Relaxed structures: Ca2AlCrF10

Hydrostatic pressure was applied to Ca2AlCrF10. The atoms and the lattice relaxed at each pressure.

Ca2AlCrF10 (P-1), at 3 GPa, spin-polarized, relaxed in HSE06 (VASP):
{"group": "P-1", "cell": {"a": 5.337, "b": 5.433, "c": 7.375, "alpha": 69.83, "beta": 70.25, "gamma": 71.62}, "sites": [["Al", "1a", 0, 0, 0], ["Ca", "2i", 0.4615, 0.5477, 0.2451], ["Cr", "1b", 0, 0, 0.5], ["F", "2i", 0.0532, 0.9192, 0.2518], ["F", "2i", 0.1689, 0.2882, 0.3612], ["F", "2i", 0.2266, 0.215, 0.9044], ["F", "2i", 0.2859, 0.7216, 0.9608], ["F", "2i", 0.3416, 0.7494, 0.5084]]}

Ca2AlCrF10 (P-1), at 3 GPa, spin-polarized, relaxed in PBEsol (VASP):
{"group": "P-1", "cell": {"a": 5.201, "b": 5.407, "c": 7.319, "alpha": 69.93, "beta": 70.29, "gamma": 71.6}, "sites": [["Al", "1a", 0, 0, 0], ["Ca", "2i", 0.4596, 0.5436, 0.2478], ["Cr", "1b", 0, 0, 0.5], ["F", "2i", 0.0406, 0.903, 0.2602], ["F", "2i", 0.1421, 0.3051, 0.3479], ["F", "2i", 0.2282, 0.2182, 0.9193], ["F", "2i", 0.2967, 0.7255, 0.9568], ["F", "2i", 0.3638, 0.7667, 0.4965]]}

Ca2AlCrF10 (P-1), at 3 GPa, spin-polarized, relaxed in r2SCAN (VASP):
{"group": "P-1", "cell": {"a": 5.087, "b": 5.437, "c": 7.313, "alpha": 70.19, "beta": 70.52, "gamma": 71.63}, "sites": [["Al", "1a", 0, 0, 0], ["Ca", "2i", 0.4605, 0.5393, 0.2499], ["Cr", "1b", 0, 0, 0.5], ["F", "2i", 0.0323, 0.8994, 0.2624], ["F", "2i", 0.1164, 0.3183, 0.3438], ["F", "2i", 0.2314, 0.2136, 0.9288], ["F", "2i", 0.3001, 0.7289, 0.9556], ["F", "2i", 0.3824, 0.7815, 0.4855]]}

Ca2AlCrF10 (P-1), at 6 GPa, spin-polarized, relaxed in HSE06 (VASP):
{"group": "P-1", "cell": {"a": 4.989, "b": 5.415, "c": 7.276, "alpha": 70.2, "beta": 70.51, "gamma": 71.65}, "sites": [["Al", "1a", 0, 0, 0], ["Ca", "2i", 0.4618, 0.5352, 0.2518], ["Cr", "1b", 0, 0, 0.5], ["F", "2i", 0.0289, 0.8973, 0.2643], ["F", "2i", 0.104, 0.3241, 0.3425], ["F", "2i", 0.232, 0.2148, 0.9326], ["F", "2i", 0.3051, 0.7305, 0.9544], ["F", "2i", 0.3915, 0.7874, 0.4799]]}

Ca2AlCrF10 (P-1), at 6 GPa, spin-polarized, relaxed in PBEsol (VASP):
{"group": "P-1", "cell": {"a": 4.844, "b": 5.41, "c": 7.211, "alpha": 97.33, "beta": 109.35, "gamma": 108.69}, "sites": [["Al", "1a", 0, 0, 0], ["Ca", "2i", 0.2811, 0.5292, 0.7437], ["Cr", "1f", 0.5, 0, 0.5], ["F", "2i", 0.1208, 0.7984, 0.5312], ["F", "2i", 0.1764, 0.7852, 0.9391], ["F", "2i", 0.2677, 0.2696, 0.9525], ["F", "2i", 0.2913, 0.1108, 0.2696], ["F", "2i", 0.4152, 0.6646, 0.3377]]}

Ca2AlCrF10 (P-1), at 6 GPa, spin-polarized, relaxed in r2SCAN (VASP):
{"group": "P-1", "cell": {"a": 4.807, "b": 5.44, "c": 7.197, "alpha": 97.35, "beta": 109.0, "gamma": 108.89}, "sites": [["Al", "1a", 0, 0, 0], ["Ca", "2i", 0.2783, 0.5276, 0.7432], ["Cr", "1f", 0.5, 0, 0.5], ["F", "2i", 0.1183, 0.8035, 0.5362], ["F", "2i", 0.177, 0.7857, 0.942], ["F", "2i", 0.2696, 0.266, 0.9516], ["F", "2i", 0.2889, 0.1096, 0.269], ["F", "2i", 0.4047, 0.6598, 0.3382]]}
